Crystal record: NaRbTe (P-62m)

NaRbTe was built from NaLiTe (P-62m) by replacing Li by Rb.

How was it computed?
Structure relaxed by PBEsol in the program VASP. Also run on that structure: the hybrid HSE06 (VASP). Relaxed separately: the machine-learned potential MACE-MPA-0 and r2SCAN (VASP).

Computing times, on virtual CPUs of a shared AMD EPYC server
Method | k-points | One run
PBEsol (VASP) | 3×3×5 | 2.3 min on 1 CPU
r2SCAN (VASP) | 3×3×5 | 2.8 min on 2 CPUs
HSE06 (VASP) | 2×2×3 | 94 s on 6 CPUs
DD-RSH-CAM (VASP) | 2×2×3 | 97 s on 6 CPUs
MACE-MPA-0 | n/a | under 1 s on 1 CPU
One run is the wall time to compute the 9-atom cell from scratch, at fixed geometry with those k-points, plus any analysis of its bands, orbitals and charges, which differs between methods. One run of DD-RSH-CAM (VASP) leaves out the run for its permittivity.

A machine-learned potential finds that this structure, once disturbed, distorts and gains at least 101 meV per atom. Spin-orbit coupling is left out of the properties listed below, though the crystal holds Te.

What does the calculation predict?
Property | Method and value
Band gap (eV) | PBEsol gives 0.94, HSE06 gives 1.67, r2SCAN gives 1.48
Formation energy (eV/atom) | PBEsol gives −0.765, MACE-MPA-0 gives −0.772, r2SCAN gives −0.960
Volume per atom (Å³) | PBEsol gives 39.27, MACE-MPA-0 gives 40.62, r2SCAN gives 40.76
Harmonic-mean electron mass (m_e) | r2SCAN gives 0.241
Harmonic-mean hole mass (m_e) | r2SCAN gives 1.02
Highest TO phonon at Γ (cm⁻¹) | PBEsol gives 123, MACE-MPA-0 gives 116

In PBEsol the gap is direct; the valence edge is mainly Te p; the conduction edge is mainly Na s and Te s. The hybrid DD-RSH-CAM in the program VASP disagrees on the band gap, giving 2.16 eV.

What is known of its stability?
At 0 K, PBEsol finds it unstable, with imaginary vibration at the zone centre (down to 58i cm⁻¹).

Where are the atoms?
Hexagonal, P-62m (No. 189), with a = 9.059 Å, c = 4.974 Å
Rb 3g (0, 0.2613, 1/2)
Na 3f (0, 0.5936, 0)
Te 1a (0, 0, 0), 2d (1/3, 2/3, 1/2)